Computed properties of AsPO2F6 (P-1)

This crystal was built from SbPO2F6 (P-1) by replacing Sb by As.

r2SCAN+D3(BJ): meta-GGA DFT, gave the structure
HSE06+D3(BJ): hybrid DFT, relaxed for itself
rVV10: plane-wave DFT, relaxed for itself

Computing times, on virtual CPUs of a shared AMD EPYC server
Method | k-points | One run
r2SCAN+D3(BJ) | 4×3×3 | 61 s on 1 CPU
rVV10 | 4×3×3 | 41 s on 1 CPU
r2SCAN+rVV10 | 4×3×3 | 47 s on 2 CPUs
PBE0+SOC | 2×2×2 | 2.7 min on 2 CPUs
HSE06+D3(BJ) | 3×3×3 | 64 s on 2 CPUs
One run is the wall time to compute the 20-atom cell from scratch, at fixed geometry with those k-points, plus any analysis of its bands, orbitals and charges, which differs between methods. Semilocal runs correct the energies, forces and stresses of HSE06+D3(BJ) for a coarse k-mesh, and a single run's time leaves them out.

The formation energy's elemental references include orthorhombic P. HSE06+D3(BJ): In tests on layered crystals, this functional made a layer's own lattice about 1% too small, and put the layers about 3% too close. The HSE06+D3(BJ) k-mesh is coarse, which can put its gap about 0.05 eV off.

Band gap (eV): r2SCAN+D3(BJ) gives 5.83, HSE06+D3(BJ) gives 7.37, rVV10 gives 4.05
Formation energy (eV/atom): r2SCAN+D3(BJ) gives −2.368, HSE06+D3(BJ) gives −2.285, rVV10 gives −2.181
Volume per atom (Å³): r2SCAN+D3(BJ) gives 12.84, HSE06+D3(BJ) gives 13.42, rVV10 gives 13.16
Bulk modulus (GPa): HSE06+D3(BJ) gives 11, rVV10 gives 15

In r2SCAN+D3(BJ) the valence edge is mainly O p; the conduction edge is mainly As s and F p.

At 0 K, r2SCAN+D3(BJ) finds no imaginary vibration at the zone centre.

The crystal is triclinic (P-1). Its primitive cell in extended XYZ format, in Å:
20
Lattice="5.4178 -0.003 0.0016 0.819 7.0373 0.0378 1.7302 0.0471 6.7343" pbc="T T T"
O 1.593 5.222 3.196
O 6.374 1.86 3.577
O 2.174 0.106 2.129
O 5.793 6.975 4.645
F 2.352 4.069 5.323
F 5.615 3.012 1.451
F 2.817 6.474 5.014
F 5.149 0.607 1.76
F 1.375 1.305 0.054
F 6.592 5.776 6.719
F 2.224 5.172 0.871
F 5.743 1.909 5.903
F 2.584 2.51 1.85
F 5.383 4.571 4.924
F 4.008 2.113 4.263
F 3.959 4.968 2.511
P 2.655 5.676 2.229
P 5.312 1.405 4.545
As 1.136 1.621 1.717
As 6.831 5.46 5.057